Relaxed structures: Ba2SrHf3O9

Hydrostatic pressure was applied to Ba2SrHf3O9. The atoms and the lattice relaxed at each pressure.

Ba2SrHf3O9 (P4/mmm), relaxed in PBEsol (Quantum ESPRESSO):
{"group": "P4/mmm", "cell": {"a": 4.143, "c": 12.428}, "sites": [["Ba", "2g", 0, 0, 0.3318], ["Hf", "1d", 0.5, 0.5, 0.5], ["Hf", "2h", 0.5, 0.5, 0.164], ["O", "1c", 0.5, 0.5, 0], ["O", "2e", 0, 0.5, 0.5], ["O", "2h", 0.5, 0.5, 0.3323], ["O", "4i", 0, 0.5, 0.1618], ["Sr", "1a", 0, 0, 0]]}

Ba2SrHf3O9 (P4/mmm), at 1.5 GPa, relaxed in r2SCAN (VASP):
{"group": "P4/mmm", "cell": {"a": 4.133, "c": 12.398}, "sites": [["Ba", "2g", 0, 0, 0.3317], ["Hf", "1d", 0.5, 0.5, 0.5], ["Hf", "2h", 0.5, 0.5, 0.1639], ["O", "1c", 0.5, 0.5, 0], ["O", "2e", 0, 0.5, 0.5], ["O", "2h", 0.5, 0.5, 0.3323], ["O", "4i", 0, 0.5, 0.1617], ["Sr", "1a", 0, 0, 0]]}

Ba2SrHf3O9 (P4/mmm), at 1.5 GPa, relaxed in PBEsol (Quantum ESPRESSO):
{"group": "P4/mmm", "cell": {"a": 4.131, "c": 12.393}, "sites": [["Ba", "2g", 0, 0, 0.3317], ["Hf", "1d", 0.5, 0.5, 0.5], ["Hf", "2h", 0.5, 0.5, 0.164], ["O", "1c", 0.5, 0.5, 0], ["O", "2e", 0, 0.5, 0.5], ["O", "2h", 0.5, 0.5, 0.3323], ["O", "4i", 0, 0.5, 0.1617], ["Sr", "1a", 0, 0, 0]]}

Ba2SrHf3O9 (P4/mmm), at 3 GPa, relaxed in r2SCAN (VASP):
{"group": "P4/mmm", "cell": {"a": 4.122, "c": 12.365}, "sites": [["Ba", "2g", 0, 0, 0.3317], ["Hf", "1d", 0.5, 0.5, 0.5], ["Hf", "2h", 0.5, 0.5, 0.1639], ["O", "1c", 0.5, 0.5, 0], ["O", "2e", 0, 0.5, 0.5], ["O", "2h", 0.5, 0.5, 0.3323], ["O", "4i", 0, 0.5, 0.1617], ["Sr", "1a", 0, 0, 0]]}

Ba2SrHf3O9 (P4/mmm), at 3 GPa, relaxed in PBEsol (Quantum ESPRESSO):
{"group": "P4/mmm", "cell": {"a": 4.12, "c": 12.358}, "sites": [["Ba", "2g", 0, 0, 0.3317], ["Hf", "1d", 0.5, 0.5, 0.5], ["Hf", "2h", 0.5, 0.5, 0.1641], ["O", "1c", 0.5, 0.5, 0], ["O", "2e", 0, 0.5, 0.5], ["O", "2h", 0.5, 0.5, 0.3323], ["O", "4i", 0, 0.5, 0.1616], ["Sr", "1a", 0, 0, 0]]}

Ba2SrHf3O9 (P4/mmm), at 4.5 GPa, relaxed in r2SCAN (VASP):
{"group": "P4/mmm", "cell": {"a": 4.111, "c": 12.333}, "sites": [["Ba", "2g", 0, 0, 0.3317], ["Hf", "1d", 0.5, 0.5, 0.5], ["Hf", "2h", 0.5, 0.5, 0.164], ["O", "1c", 0.5, 0.5, 0], ["O", "2e", 0, 0.5, 0.5], ["O", "2h", 0.5, 0.5, 0.3323], ["O", "4i", 0, 0.5, 0.1616], ["Sr", "1a", 0, 0, 0]]}

Ba2SrHf3O9 (P4/mmm), at 4.5 GPa, relaxed in PBEsol (Quantum ESPRESSO):
{"group": "P4/mmm", "cell": {"a": 4.109, "c": 12.325}, "sites": [["Ba", "2g", 0, 0, 0.3317], ["Hf", "1d", 0.5, 0.5, 0.5], ["Hf", "2h", 0.5, 0.5, 0.1641], ["O", "1c", 0.5, 0.5, 0], ["O", "2e", 0, 0.5, 0.5], ["O", "2h", 0.5, 0.5, 0.3323], ["O", "4i", 0, 0.5, 0.1616], ["Sr", "1a", 0, 0, 0]]}

Ba2SrHf3O9 (P4/mmm), at 6 GPa, relaxed in r2SCAN (VASP):
{"group": "P4/mmm", "cell": {"a": 4.101, "c": 12.302}, "sites": [["Ba", "2g", 0, 0, 0.3316], ["Hf", "1d", 0.5, 0.5, 0.5], ["Hf", "2h", 0.5, 0.5, 0.164], ["O", "1c", 0.5, 0.5, 0], ["O", "2e", 0, 0.5, 0.5], ["O", "2h", 0.5, 0.5, 0.3323], ["O", "4i", 0, 0.5, 0.1616], ["Sr", "1a", 0, 0, 0]]}

Ba2SrHf3O9 (P4/mmm), at 6 GPa, relaxed in PBEsol (Quantum ESPRESSO):
{"group": "P4/mmm", "cell": {"a": 4.098, "c": 12.294}, "sites": [["Ba", "2g", 0, 0, 0.3316], ["Hf", "1d", 0.5, 0.5, 0.5], ["Hf", "2h", 0.5, 0.5, 0.1641], ["O", "1c", 0.5, 0.5, 0], ["O", "2e", 0, 0.5, 0.5], ["O", "2h", 0.5, 0.5, 0.3323], ["O", "4i", 0, 0.5, 0.1615], ["Sr", "1a", 0, 0, 0]]}
